Relaxed structures: CsLiI2

A uniaxial stress strained CsLiI2 along [001]. Positive strain is tensile. Indices refer to the conventional cell of the ordered crystal (P4/nmm). The atoms and the rest of the lattice relaxed, so that the only stress is the imposed one.

CsLiI2 (P4/nmm), relaxed in GAM (VASP):
{"group": "P4/nmm", "origin": 2, "cell": {"a": 5.743, "c": 10.968}, "sites": [["Cs", "2c", 0.25, 0.25, 0.6969], ["I", "2a", 0.25, 0.75, 0], ["I", "2c", 0.25, 0.25, 0.3418], ["Li", "2c", 0.25, 0.25, 0.0876]]}

CsLiI2 (P4/nmm), -3% uniaxial strain along [001], relaxed in r2SCAN (our DFT code):
{"group": "P4/nmm", "origin": 2, "cell": {"a": 5.641, "c": 10.332}, "sites": [["Cs", "2c", 0.25, 0.25, 0.7064], ["I", "2a", 0.25, 0.75, 0], ["I", "2c", 0.25, 0.25, 0.3445], ["Li", "2c", 0.25, 0.25, 0.0858]]}

CsLiI2 (P4/nmm), -3% uniaxial strain along [001], relaxed in PBEsol (our DFT code):
{"group": "P4/nmm", "origin": 2, "cell": {"a": 5.533, "c": 10.147}, "sites": [["Cs", "2c", 0.25, 0.25, 0.7067], ["I", "2a", 0.25, 0.75, 0], ["I", "2c", 0.25, 0.25, 0.3455], ["Li", "2c", 0.25, 0.25, 0.0848]]}

CsLiI2 (P4/nmm), -3% uniaxial strain along [001], relaxed in GAM (VASP):
{"group": "P4/nmm", "origin": 2, "cell": {"a": 5.768, "c": 10.638}, "sites": [["Cs", "2c", 0.25, 0.25, 0.7006], ["I", "2a", 0.25, 0.75, 0], ["I", "2c", 0.25, 0.25, 0.3449], ["Li", "2c", 0.25, 0.25, 0.0882]]}

CsLiI2 (P4/nmm), -1.5% uniaxial strain along [001], relaxed in r2SCAN (our DFT code):
{"group": "P4/nmm", "origin": 2, "cell": {"a": 5.631, "c": 10.492}, "sites": [["Cs", "2c", 0.25, 0.25, 0.7054], ["I", "2a", 0.25, 0.75, 0], ["I", "2c", 0.25, 0.25, 0.3434], ["Li", "2c", 0.25, 0.25, 0.0866]]}

CsLiI2 (P4/nmm), -1.5% uniaxial strain along [001], relaxed in PBEsol (our DFT code):
{"group": "P4/nmm", "origin": 2, "cell": {"a": 5.523, "c": 10.304}, "sites": [["Cs", "2c", 0.25, 0.25, 0.7056], ["I", "2a", 0.25, 0.75, 0], ["I", "2c", 0.25, 0.25, 0.3444], ["Li", "2c", 0.25, 0.25, 0.0858]]}

CsLiI2 (P4/nmm), -1.5% uniaxial strain along [001], relaxed in GAM (VASP):
{"group": "P4/nmm", "origin": 2, "cell": {"a": 5.755, "c": 10.802}, "sites": [["Cs", "2c", 0.25, 0.25, 0.6988], ["I", "2a", 0.25, 0.75, 0], ["I", "2c", 0.25, 0.25, 0.3436], ["Li", "2c", 0.25, 0.25, 0.0885]]}

CsLiI2 (P4/nmm), +1.5% uniaxial strain along [001], relaxed in r2SCAN (our DFT code):
{"group": "P4/nmm", "origin": 2, "cell": {"a": 5.615, "c": 10.811}, "sites": [["Cs", "2c", 0.25, 0.25, 0.7041], ["I", "2a", 0.25, 0.75, 0], ["I", "2c", 0.25, 0.25, 0.3402], ["Li", "2c", 0.25, 0.25, 0.0873]]}

CsLiI2 (P4/nmm), +1.5% uniaxial strain along [001], relaxed in PBEsol (our DFT code):
{"group": "P4/nmm", "origin": 2, "cell": {"a": 5.508, "c": 10.617}, "sites": [["Cs", "2c", 0.25, 0.25, 0.7041], ["I", "2a", 0.25, 0.75, 0], ["I", "2c", 0.25, 0.25, 0.3414], ["Li", "2c", 0.25, 0.25, 0.0869]]}

CsLiI2 (P4/nmm), +1.5% uniaxial strain along [001], relaxed in GAM (VASP):
{"group": "P4/nmm", "origin": 2, "cell": {"a": 5.733, "c": 11.131}, "sites": [["Cs", "2c", 0.25, 0.25, 0.6952], ["I", "2a", 0.25, 0.75, 0], ["I", "2c", 0.25, 0.25, 0.3405], ["Li", "2c", 0.25, 0.25, 0.0877]]}

CsLiI2 (P4/nmm), +3% uniaxial strain along [001], relaxed in r2SCAN (our DFT code):
{"group": "P4/nmm", "origin": 2, "cell": {"a": 5.609, "c": 10.971}, "sites": [["Cs", "2c", 0.25, 0.25, 0.704], ["I", "2a", 0.25, 0.75, 0], ["I", "2c", 0.25, 0.25, 0.3382], ["Li", "2c", 0.25, 0.25, 0.0872]]}

CsLiI2 (P4/nmm), +3% uniaxial strain along [001], relaxed in PBEsol (our DFT code):
{"group": "P4/nmm", "origin": 2, "cell": {"a": 5.501, "c": 10.774}, "sites": [["Cs", "2c", 0.25, 0.25, 0.7039], ["I", "2a", 0.25, 0.75, 0], ["I", "2c", 0.25, 0.25, 0.3394], ["Li", "2c", 0.25, 0.25, 0.087]]}

CsLiI2 (P4/nmm), +3% uniaxial strain along [001], relaxed in GAM (VASP):
{"group": "P4/nmm", "origin": 2, "cell": {"a": 5.723, "c": 11.296}, "sites": [["Cs", "2c", 0.25, 0.25, 0.6943], ["I", "2a", 0.25, 0.75, 0], ["I", "2c", 0.25, 0.25, 0.339], ["Li", "2c", 0.25, 0.25, 0.0876]]}

CsLiI2 (P4/nmm), +3% uniaxial strain along [001], other dimensions held, relaxed in r2SCAN (our DFT code):
{"group": "P4/nmm", "origin": 2, "cell": {"a": 5.622, "c": 10.971}, "sites": [["Cs", "2c", 0.25, 0.25, 0.7039], ["I", "2a", 0.25, 0.75, 0], ["I", "2c", 0.25, 0.25, 0.338], ["Li", "2c", 0.25, 0.25, 0.0871]]}

CsLiI2 (P4/nmm), +3% uniaxial strain along [001], other dimensions held, relaxed in PBEsol (our DFT code):
{"group": "P4/nmm", "origin": 2, "cell": {"a": 5.515, "c": 10.774}, "sites": [["Cs", "2c", 0.25, 0.25, 0.7037], ["I", "2a", 0.25, 0.75, 0], ["I", "2c", 0.25, 0.25, 0.3392], ["Li", "2c", 0.25, 0.25, 0.0868]]}

CsLiI2 (P4/nmm), +3% uniaxial strain along [001], other dimensions held, relaxed in GAM (VASP):
{"group": "P4/nmm", "origin": 2, "cell": {"a": 5.744, "c": 11.296}, "sites": [["Cs", "2c", 0.25, 0.25, 0.6942], ["I", "2a", 0.25, 0.75, 0], ["I", "2c", 0.25, 0.25, 0.3388], ["Li", "2c", 0.25, 0.25, 0.0875]]}
